Relaxed structures: Pb2SnI6

Biaxial strain was applied to Pb2SnI6 in the (0001) plane. Positive strain is tensile. The atoms and the rest of the lattice relaxed, so that the only stress is the imposed one.

Pb2SnI6 (P-3m1), -1.5% biaxial strain in the (0001) plane, relaxed in rVV10:
{"group": "P-3m1", "cell": {"a": 4.517, "c": 21.186}, "sites": [["I", "2d", "1/3", "2/3", 0.2606], ["I", "2d", "1/3", "2/3", 0.59], ["I", "2d", "1/3", "2/3", 0.9252], ["Pb", "2c", 0, 0, 0.1677], ["Sn", "1b", 0, 0, 0.5]]}

Pb2SnI6 (P-3m1), +1.5% biaxial strain in the (0001) plane, relaxed in rVV10:
{"group": "P-3m1", "cell": {"a": 4.654, "c": 20.518}, "sites": [["I", "2d", "1/3", "2/3", 0.2599], ["I", "2d", "1/3", "2/3", 0.5893], ["I", "2d", "1/3", "2/3", 0.9245], ["Pb", "2c", 0, 0, 0.1677], ["Sn", "1b", 0, 0, 0.5]]}

Pb2SnI6 (P-3m1), +3% biaxial strain in the (0001) plane, relaxed in rVV10:
{"group": "P-3m1", "cell": {"a": 4.723, "c": 20.169}, "sites": [["I", "2d", "1/3", "2/3", 0.2595], ["I", "2d", "1/3", "2/3", 0.5889], ["I", "2d", "1/3", "2/3", 0.9241], ["Pb", "2c", 0, 0, 0.1677], ["Sn", "1b", 0, 0, 0.5]]}

Pb2SnI6 (P-3m1), +3% biaxial strain in the (0001) plane, other dimensions held, relaxed in rVV10:
{"group": "P-3m1", "cell": {"a": 4.723, "c": 20.858}, "sites": [["I", "2d", "1/3", "2/3", 0.2575], ["I", "2d", "1/3", "2/3", 0.587], ["I", "2d", "1/3", "2/3", 0.922], ["Pb", "2c", 0, 0, 0.1677], ["Sn", "1b", 0, 0, 0.5]]}
